Crystal record: PbSrTi2O6 (P-6m2)

PbSrTi2O6 was derived from BaSrPt2O6 (P-6m2; itself made from BaNiO3 by substitution) by replacing Ba by Pb, then replacing Pt by Ti.

Structure relaxed by r2SCAN in the program VASP. Also run on that structure: the hybrid HSE06 (VASP). Relaxed separately: PBEsol (VASP).

Computing times, on virtual CPUs of a shared AMD EPYC server
Method | k-points | One run
r2SCAN (VASP) | 7×7×6 | 4 min on 2 CPUs
PBEsol (VASP) | 7×7×6 | 3.3 min on 1 CPU
LAK (VASP) | 7×7×6 | 2.7 min on 4 CPUs
HSE06 (VASP) | 4×4×3 | 4.5 min on 16 CPUs
One run is the wall time to compute the 10-atom cell from scratch, at fixed geometry with those k-points, plus any analysis of its bands, orbitals and charges, which differs between methods.

A machine-learned potential finds that this structure, once disturbed, distorts and gains at least 218 meV per atom. Spin-orbit coupling is left out of the properties listed below, though the crystal holds Pb.

data_PbSrTi2O6
_symmetry_space_group_name_H-M 'P-6m2'
_symmetry_Int_Tables_number 187
_cell_length_a 5.56
_cell_length_b 5.56
_cell_length_c 5.053
_cell_angle_alpha 90
_cell_angle_beta 90
_cell_angle_gamma 120
loop_
_atom_site_label
_atom_site_fract_x
_atom_site_fract_y
_atom_site_fract_z
O1 0.311 0.1555 0.5
O2 0.1562 0.3124 0
Sr1 0.3333 0.6667 0.5
Pb1 0.6667 0.3333 0
Ti1 0 0 0.2503

At 0 K, the machine-learned potential SevenNet-l3i5 finds it unstable, with imaginary vibration at the zone centre (down to 174i cm⁻¹).

Property | Method and value
Band gap (eV) | r2SCAN gives 2.09, HSE06 gives 3.06, PBEsol gives 1.62
Formation energy (eV/atom) | r2SCAN gives −2.756, PBEsol gives −2.577
Volume per atom (Å³) | r2SCAN gives 13.53, PBEsol gives 13.22
Harmonic-mean electron mass (m_e) | r2SCAN gives 0.917, PBEsol gives 0.780
Harmonic-mean hole mass (m_e) | r2SCAN gives 2.29, PBEsol gives 2.36

In r2SCAN the gap is direct; the valence edge is mainly O p; the conduction edge is mainly Ti d.